Relaxed structures: CdZn3SSe3

In CdZn3SSe3, every Zn atom was replaced by Be or Mg. Each began in the structure of CdZn3SSe3, and the atoms and the lattice relaxed within its symmetry.

CdZn3SSe3 (R3m), relaxed in PBEsol (VASP):
{"group": "R3m", "cell": {"a": 8.025, "c": 9.868}, "sites": [["Cd", "3a", 0, 0, 0.0061], ["S", "3a", 0, 0, 0.2617], ["Se", "9b", 0.0155, 0.5078, 0.2458], ["Zn", "9b", 0.0094, 0.5047, 0.9983]]}

CdZn3SSe3 (R3m), relaxed in WC (GPAW):
{"group": "R3m", "cell": {"a": 8.014, "c": 9.856}, "sites": [["Cd", "3a", 0, 0, 0.0065], ["S", "3a", 0, 0, 0.2616], ["Se", "9b", 0.0151, 0.5075, 0.2458], ["Zn", "9b", 0.0092, 0.5046, 0.9982]]}

CdBe3SSe3 (R3m), relaxed in PBEsol (VASP):
{"group": "R3m", "cell": {"a": 7.498, "c": 9.251}, "sites": [["Be", "9b", 0.0091, 0.5046, 0.9977], ["Cd", "3a", 0, 0, 0.0092], ["S", "3a", 0, 0, 0.2747], ["Se", "9b", 0.029, 0.5145, 0.2409]]}

CdBe3SSe3 (R3m), relaxed in WC (GPAW):
{"group": "R3m", "cell": {"a": 7.503, "c": 9.256}, "sites": [["Be", "9b", 0.0091, 0.5046, 0.9978], ["Cd", "3a", 0, 0, 0.0091], ["S", "3a", 0, 0, 0.2741], ["Se", "9b", 0.0284, 0.5142, 0.2412]]}

CdMg3SSe3 (R3m), relaxed in PBEsol (VASP):
{"group": "R3m", "cell": {"a": 8.346, "c": 10.222}, "sites": [["Cd", "3a", 0, 0, 0.0044], ["Mg", "9b", 0.0101, 0.5051, 0.9982], ["S", "3a", 0, 0, 0.2545], ["Se", "9b", 0.0078, 0.5039, 0.2489]]}
